Relaxed structures: In2Ga3P2As3

In In2Ga3P2As3, every As atom was replaced by Sb or Bi. Each began in the structure of In2Ga3P2As3, and the atoms and the lattice relaxed within its symmetry.

In2Ga3P2As3 (R3m), relaxed in r2SCAN (our DFT code):
{"group": "R3m", "cell": {"a": 4.07, "c": 50.094}, "sites": [["As", "3a", 0, 0, 0.5544], ["As", "3a", 0, 0, 0.7454], ["As", "3a", 0, 0, 0.9522], ["Ga", "3a", 0, 0, 0.0013], ["Ga", "3a", 0, 0, 0.3961], ["Ga", "3a", 0, 0, 0.6031], ["In", "3a", 0, 0, 0.2005], ["In", "3a", 0, 0, 0.7981], ["P", "3a", 0, 0, 0.1498], ["P", "3a", 0, 0, 0.3489]]}

In2Ga3P2As3 (R3m), relaxed in PBEsol (our DFT code):
{"group": "R3m", "cell": {"a": 4.059, "c": 49.949}, "sites": [["As", "3a", 0, 0, 0.5543], ["As", "3a", 0, 0, 0.7455], ["As", "3a", 0, 0, 0.9523], ["Ga", "3a", 0, 0, 0.0014], ["Ga", "3a", 0, 0, 0.3962], ["Ga", "3a", 0, 0, 0.6031], ["In", "3a", 0, 0, 0.2004], ["In", "3a", 0, 0, 0.7981], ["P", "3a", 0, 0, 0.1497], ["P", "3a", 0, 0, 0.3489]]}

In2Ga3P2As3 (R3m), relaxed in LDA (VASP):
{"group": "R3m", "cell": {"a": 4.026, "c": 49.54}, "sites": [["As", "3a", 0, 0, 0.0477], ["As", "3a", 0, 0, 0.2545], ["As", "3a", 0, 0, 0.4456], ["Ga", "3a", 0, 0, 0.3968], ["Ga", "3a", 0, 0, 0.6038], ["Ga", "3a", 0, 0, 0.9986], ["In", "3a", 0, 0, 0.2019], ["In", "3a", 0, 0, 0.7996], ["P", "3a", 0, 0, 0.6511], ["P", "3a", 0, 0, 0.8503]]}

In2Ga3P2Sb3 (R3m), relaxed in PBEsol (our DFT code):
{"group": "R3m", "cell": {"a": 4.25, "c": 52.378}, "sites": [["Ga", "3a", 0, 0, 0.3969], ["Ga", "3a", 0, 0, 0.605], ["Ga", "3a", 0, 0, 0.9954], ["In", "3a", 0, 0, 0.2003], ["In", "3a", 0, 0, 0.8032], ["P", "3a", 0, 0, 0.6501], ["P", "3a", 0, 0, 0.8515], ["Sb", "3a", 0, 0, 0.0462], ["Sb", "3a", 0, 0, 0.2541], ["Sb", "3a", 0, 0, 0.4471]]}

In2Ga3P2Sb3 (R3m), relaxed in LDA (VASP):
{"group": "R3m", "cell": {"a": 4.215, "c": 51.933}, "sites": [["Ga", "3a", 0, 0, 0.0045], ["Ga", "3a", 0, 0, 0.395], ["Ga", "3a", 0, 0, 0.603], ["In", "3a", 0, 0, 0.1968], ["In", "3a", 0, 0, 0.7997], ["P", "3a", 0, 0, 0.1485], ["P", "3a", 0, 0, 0.3499], ["Sb", "3a", 0, 0, 0.5529], ["Sb", "3a", 0, 0, 0.7459], ["Sb", "3a", 0, 0, 0.9537]]}

In2Ga3P2Bi3 (R3m), relaxed in PBEsol (our DFT code):
{"group": "R3m", "cell": {"a": 4.324, "c": 53.818}, "sites": [["Bi", "3a", 0, 0, 0.5526], ["Bi", "3a", 0, 0, 0.746], ["Bi", "3a", 0, 0, 0.955], ["Ga", "3a", 0, 0, 0.0066], ["Ga", "3a", 0, 0, 0.394], ["Ga", "3a", 0, 0, 0.6033], ["In", "3a", 0, 0, 0.1947], ["In", "3a", 0, 0, 0.7998], ["P", "3a", 0, 0, 0.1477], ["P", "3a", 0, 0, 0.3502]]}

In2Ga3P2Sb3 (R3m), held on the lattice of In2Ga3P2As3, relaxed in r2SCAN (our DFT code):
{"group": "R3m", "cell": {"a": 4.07, "c": 50.091}, "sites": [["Ga", "3a", 0, 0, 0.3965], ["Ga", "3a", 0, 0, 0.6053], ["Ga", "3a", 0, 0, 0.9952], ["In", "3a", 0, 0, 0.2005], ["In", "3a", 0, 0, 0.8034], ["P", "3a", 0, 0, 0.6507], ["P", "3a", 0, 0, 0.8519], ["Sb", "3a", 0, 0, 0.0458], ["Sb", "3a", 0, 0, 0.2542], ["Sb", "3a", 0, 0, 0.4465]]}

In2Ga3P2Sb3 (R3m), held on the lattice of In2Ga3P2As3, relaxed in PBEsol (our DFT code):
{"group": "R3m", "cell": {"a": 4.059, "c": 49.944}, "sites": [["Ga", "3a", 0, 0, 0.0053], ["Ga", "3a", 0, 0, 0.3946], ["Ga", "3a", 0, 0, 0.6037], ["In", "3a", 0, 0, 0.1963], ["In", "3a", 0, 0, 0.7993], ["P", "3a", 0, 0, 0.1479], ["P", "3a", 0, 0, 0.3491], ["Sb", "3a", 0, 0, 0.5536], ["Sb", "3a", 0, 0, 0.7457], ["Sb", "3a", 0, 0, 0.9545]]}
